Crystal record: BiNbS2Se2 (P3m1)

BiNbS2Se2 was derived from ScNbS2Se2 (P3m1; itself made from MoSSe by substitution) by replacing Sc by Bi.

VASP relaxed the cell in PBE+D3(BJ), with PBE PAW potentials (S, Se, Nb_sv, Bi_d), a 450 eV cutoff, Gaussian smearing of 0.1 eV.

Computing times, on virtual CPUs of a shared server
Method | k-points | One run
PBE+D3(BJ) (VASP) | 14×14×4 | 3.7 min on 1 CPU
r2SCAN+rVV10 (VASP) | 14×14×4 | 4.5 min on 4 CPUs
One run is the wall time to compute the 6-atom cell from scratch, at fixed geometry with those k-points, plus any analysis of its bands, orbitals and charges, which differs between methods.

A machine-learned potential finds that this structure, once disturbed, distorts and gains at least 93 meV per atom. The density of states is a broadened average over interpolated bands, and can be 20% or more from the value at the Fermi level itself. The formation energy's elemental references include the S8 molecule.

The crystal is trigonal, P3m1 (No. 156), with a = 3.497 Å, c = 12.567 Å. Its sites are S 1b (1/3, 2/3, 0.4104), 1c (2/3, 1/3, 0.6202); Bi 1a (0, 0, 0.2688); Se 1c (2/3, 1/3, 0.8704), 1b (1/3, 2/3, 0.0942); Nb 1a (0, 0, 0.7359).

Formation energy (eV/atom): PBE+D3(BJ) gives −0.436
Volume per atom (Å³): PBE+D3(BJ) gives 22.19
Density of states at E_F (states/eV per atom): PBE+D3(BJ) gives 0.80

It has no band gap in PBE+D3(BJ), and the states at the Fermi level are mainly Nb d and Se p.